Relaxed structures: HfZrSnN

One point defect at a time was put into HfZrSnN: N vacancy; Hf vacancy; Zr interstitial. The perfect cell has 32 atoms. Its lattice was held, and the atoms relaxed.

A neutral N vacancy in HfZrSnN (P-6m2), 32-atom cell, relaxed in r2SCAN:
{"group": "P3m1", "cell": {"a": 6.56, "c": 14.563}, "sites": [["Hf", "1a", 0, 0, 0.3361], ["Hf", "1a", 0, 0, 0.6646], ["Hf", "3d", 0.0001, 0.5, 0.6623], ["Hf", "3d", 0.5005, 0.001, 0.3358], ["N", "1b", "1/3", "2/3", 0.744], ["N", "3d", 0.3331, 0.1665, 0.2555], ["N", "3d", 0.3334, 0.1667, 0.7443], ["Sn", "1a", 0, 0, 0.001], ["Sn", "1c", "2/3", "1/3", 0.4982], ["Sn", "3d", 0.1661, 0.3323, 0.5001], ["Sn", "3d", 0.5005, 0.0009, 0.0004], ["Zr", "1c", "2/3", "1/3", 0.1676], ["Zr", "1c", "2/3", "1/3", 0.833], ["Zr", "3d", 0.1645, 0.3289, 0.1668], ["Zr", "3d", 0.167, 0.3339, 0.835]]}

A neutral N vacancy in HfZrSnN (P-6m2), 32-atom cell, relaxed in PBEsol:
{"group": "P3m1", "cell": {"a": 6.507, "c": 14.475}, "sites": [["Hf", "1c", "2/3", "1/3", 0.336], ["Hf", "1c", "2/3", "1/3", 0.6648], ["Hf", "3d", 0.1667, 0.3334, 0.6629], ["Hf", "3d", 0.1678, 0.3356, 0.3359], ["N", "1a", 0, 0, 0.7452], ["N", "3d", 0.0001, 0.5, 0.7455], ["N", "3d", 0.5002, 0.0004, 0.2544], ["Sn", "1b", "1/3", "2/3", 0.4986], ["Sn", "1c", "2/3", "1/3", 0.0005], ["Sn", "3d", 0.1669, 0.3338, 0.0003], ["Sn", "3d", 0.334, 0.167, 0.5001], ["Zr", "1b", "1/3", "2/3", 0.1672], ["Zr", "1b", "1/3", "2/3", 0.8331], ["Zr", "3d", 0.333, 0.1665, 0.8347], ["Zr", "3d", 0.3391, 0.1696, 0.1661]]}

A neutral Hf vacancy in HfZrSnN (P-6m2), 32-atom cell, relaxed in r2SCAN:
{"group": "P3m1", "cell": {"a": 6.56, "c": 14.563}, "sites": [["Hf", "1b", "1/3", "2/3", 0.6619], ["Hf", "3d", 0.3255, 0.1628, 0.3343], ["Hf", "3d", 0.3349, 0.1674, 0.6627], ["N", "1c", "2/3", "1/3", 0.2615], ["N", "1c", "2/3", "1/3", 0.7439], ["N", "3d", 0.1598, 0.3195, 0.2555], ["N", "3d", 0.1656, 0.3313, 0.7431], ["Sn", "1a", 0, 0, 0.4984], ["Sn", "1b", "1/3", "2/3", 0.002], ["Sn", "3d", 0.0072, 0.5036, 0.4974], ["Sn", "3d", 0.3387, 0.1694, 0.0014], ["Zr", "1a", 0, 0, 0.1597], ["Zr", "1a", 0, 0, 0.8359], ["Zr", "3d", 0.0009, 0.5005, 0.8344], ["Zr", "3d", 0.0055, 0.5027, 0.1712]]}

A neutral Hf vacancy in HfZrSnN (P-6m2), 32-atom cell, relaxed in PBEsol:
{"group": "P3m1", "cell": {"a": 6.507, "c": 14.475}, "sites": [["Hf", "1b", "1/3", "2/3", 0.6624], ["Hf", "3d", 0.3261, 0.1631, 0.3341], ["Hf", "3d", 0.3346, 0.1673, 0.6629], ["N", "1c", "2/3", "1/3", 0.2593], ["N", "1c", "2/3", "1/3", 0.7452], ["N", "3d", 0.1609, 0.3218, 0.2547], ["N", "3d", 0.1658, 0.3316, 0.7446], ["Sn", "1a", 0, 0, 0.4985], ["Sn", "1b", "1/3", "2/3", 0.0019], ["Sn", "3d", 0.0071, 0.5036, 0.4971], ["Sn", "3d", 0.3381, 0.169, 0.0013], ["Zr", "1a", 0, 0, 0.16], ["Zr", "1a", 0, 0, 0.8357], ["Zr", "3d", 0.0006, 0.5003, 0.8344], ["Zr", "3d", 0.005, 0.5025, 0.1711]]}

A neutral Zr interstitial in HfZrSnN (P-6m2), 32-atom cell, relaxed in r2SCAN:
{"group": "Amm2", "cell": {"a": 14.563, "b": 6.56, "c": 11.362}, "sites": [["Hf", "4c", 0.3392, 0, 0.9823], ["Hf", "4c", 0.3411, 0, 0.4832], ["Hf", "8f", 0.3406, 0.2497, 0.7311], ["N", "4c", 0.2599, 0, 0.8117], ["N", "4c", 0.2626, 0, 0.3162], ["N", "8f", 0.2598, 0.2499, 0.5672], ["Sn", "2b", 0.5, 0, 0.1475], ["Sn", "2b", 0.5, 0, 0.6493], ["Sn", "4d", 0, 0.1965, 0.0389], ["Sn", "4d", 0, 0.1972, 0.7603], ["Sn", "4e", 0.5, 0.2494, 0.899], ["Zr", "2a", 0, 0, 0.4], ["Zr", "4c", 0.1669, 0, 0.1542], ["Zr", "4c", 0.1671, 0, 0.6446], ["Zr", "8f", 0.1754, 0.2482, 0.3989]]}

A neutral Zr interstitial in HfZrSnN (P-6m2), 32-atom cell, relaxed in PBEsol:
{"group": "Amm2", "cell": {"a": 14.475, "b": 6.507, "c": 11.27}, "sites": [["Hf", "4c", 0.1596, 0, 0.4833], ["Hf", "4c", 0.1612, 0, 0.9822], ["Hf", "8f", 0.1599, 0.2496, 0.7313], ["N", "4c", 0.2392, 0, 0.3162], ["N", "4c", 0.2417, 0, 0.812], ["N", "8f", 0.2418, 0.2495, 0.0674], ["Sn", "2a", 0, 0, 0.1477], ["Sn", "2a", 0, 0, 0.6493], ["Sn", "4d", 0, 0.2497, 0.8991], ["Sn", "4e", 0.5, 0.1964, 0.0383], ["Sn", "4e", 0.5, 0.1973, 0.7599], ["Zr", "2b", 0.5, 0, 0.3995], ["Zr", "4c", 0.333, 0, 0.6447], ["Zr", "4c", 0.3332, 0, 0.1539], ["Zr", "8f", 0.3251, 0.2485, 0.399]]}
